Relaxed structures: CuGaS2

One point defect at a time was put into CuGaS2: S vacancy (next to 1 Cu and 3 Ga); Cu vacancy. The perfect cell has 32 atoms. Its lattice was held, and the atoms relaxed.

CuGaS2 (Pmn21), relaxed in r2SCAN:
{"group": "Pmn2_1", "cell": {"a": 3.779, "b": 7.499, "c": 5.305}, "sites": [["Cu", "2a", 0, 0.3778, 0.8901], ["Ga", "2a", 0, 0.8604, 0.8574], ["S", "2a", 0, 0.1276, 0.6264], ["S", "2a", 0, 0.6183, 0.6261]]}

A neutral S vacancy (next to 1 Cu and 3 Ga) in CuGaS2 (Pmn21), 32-atom cell, relaxed in r2SCAN:
31
Lattice="0 7.4987 -5.3054 0 -7.4987 -5.3054 -7.5578 0 -5.3054" pbc="T T T"
Ga -5.758 0.862 -13.684
Ga -3.784 -1.053 -11.331
Cu -3.682 2.864 -11.141
S -5.699 -0.998 -10.06
S -1.879 -1.014 -10.001
S -5.628 2.761 -9.97
S -5.679 6.485 -10.001
S -5.696 -4.803 -9.796
S -1.862 2.696 -9.796
Ga -5.679 0.87 -8.774
Cu -1.836 -2.954 -8.554
Cu -5.633 -2.881 -8.576
Cu -5.722 4.545 -8.554
Cu -1.925 4.618 -8.576
Ga -1.799 0.862 -8.378
S -3.649 -6.581 -7.274
S -3.737 -2.896 -7.296
S 0 -2.668 -7.26
S -3.909 0.918 -7.274
S -3.821 4.603 -7.296
Ga 0 -0.352 -7.048
Ga -3.774 -1.053 -6.025
Cu -3.875 2.864 -5.836
Cu 0 3.216 -5.64
Cu 0 -4.13 -5.549
S -1.858 -0.998 -4.754
S -1.93 2.761 -4.664
Ga -1.879 0.87 -3.469
S 0 0.947 -2.073
S 0 -2.843 -2.021
Ga 0 -0.989 -0.786

A neutral S vacancy (next to 1 Cu and 3 Ga) in CuGaS2 (Pmn21), 32-atom cell, relaxed in PBE:
31
Lattice="0 7.5778 -5.3608 0 -7.5778 -5.3608 -7.654 0 -5.3608" pbc="T T T"
Ga -5.852 0.886 -13.828
Ga -3.82 -1.062 -11.454
Cu -3.74 2.89 -11.261
S -5.768 -1.011 -10.167
S -1.897 -1.03 -10.1
S -5.702 2.807 -10.068
S -5.757 6.547 -10.1
S -5.766 -4.828 -9.916
S -1.888 2.749 -9.916
Ga -5.75 0.884 -8.867
Cu -5.705 -2.911 -8.666
Cu -1.949 4.666 -8.666
Cu -1.873 -2.967 -8.642
Cu -5.781 4.611 -8.642
Ga -1.802 0.886 -8.468
S -3.791 -2.931 -7.376
S -3.863 4.647 -7.376
S -3.696 -6.64 -7.344
S 0 -2.737 -7.348
S -3.958 0.938 -7.344
Ga 0 -0.401 -7.053
Ga -3.834 -1.062 -6.093
Cu -3.914 2.89 -5.901
Cu 0 3.248 -5.697
Cu 0 -4.188 -5.617
S -1.886 -1.011 -4.806
S -1.952 2.807 -4.708
Ga -1.904 0.884 -3.506
S 0 0.946 -2.097
S 0 -2.891 -2.05
Ga 0 -1.015 -0.798

A neutral Cu vacancy in CuGaS2 (Pmn21), 32-atom cell, relaxed in r2SCAN:
31
Lattice="0 7.4987 -5.3054 0 -7.4987 -5.3054 -7.5578 0 -5.3054" pbc="T T T"
Ga -3.782 -1.022 -11.365
Cu -3.809 2.901 -11.14
S -1.889 -0.958 -9.96
S -5.737 2.846 -9.995
S -5.669 6.541 -9.96
S -5.663 -4.644 -9.933
S -5.669 -0.958 -9.947
Ga -5.691 -6.478 -8.703
Ga -1.867 1.021 -8.703
Ga -5.664 1.076 -8.74
Cu -5.696 -2.881 -8.489
Cu -1.881 -2.941 -8.542
Cu -5.677 4.557 -8.542
Cu -1.862 4.618 -8.489
S -3.781 -6.533 -7.3
S -3.768 -2.851 -7.296
S 0 -2.85 -7.285
S -3.777 0.965 -7.3
S 0 0.966 -7.301
S -3.79 4.648 -7.296
S 0 4.615 -7.246
Ga -3.775 -1.022 -6.06
Ga 0 -1.002 -6.078
Cu 0 -4.615 -5.86
Cu -3.749 2.901 -5.834
S -1.821 2.846 -4.69
S -1.895 -4.644 -4.628
S -1.888 -0.958 -4.642
Ga -1.893 1.076 -3.434
S 0 0.977 -1.994
Ga 0 -1.042 -0.805

A neutral Cu vacancy in CuGaS2 (Pmn21), 32-atom cell, relaxed in PBE:
31
Lattice="0 7.5778 -5.3608 0 -7.5778 -5.3608 -7.654 0 -5.3608" pbc="T T T"
Ga -3.83 -1.03 -11.488
Cu -3.852 2.941 -11.247
S -1.912 -0.98 -10.062
S -5.794 2.885 -10.096
S -5.742 6.598 -10.062
S -5.739 -4.684 -10.04
S -5.741 -0.979 -10.049
Ga -5.764 -6.551 -8.801
Ga -1.89 1.027 -8.801
Ga -5.732 1.084 -8.835
Cu -1.909 -2.983 -8.62
Cu -5.77 -2.917 -8.572
Cu -5.745 4.595 -8.62
Cu -1.884 4.661 -8.572
S -3.831 -6.59 -7.371
S -3.82 -2.889 -7.375
S 0 -2.891 -7.369
S -3.823 0.988 -7.371
S 0 0.979 -7.381
S -3.834 4.689 -7.375
S 0 4.668 -7.334
Ga -3.824 -1.03 -6.127
Ga 0 -1.015 -6.148
Cu 0 -4.659 -5.918
Cu -3.802 2.941 -5.886
S -1.915 -4.684 -4.679
S -1.913 -0.979 -4.688
S -1.86 2.885 -4.735
Ga -1.922 1.084 -3.474
S 0 1.003 -2.013
Ga 0 -1.045 -0.823
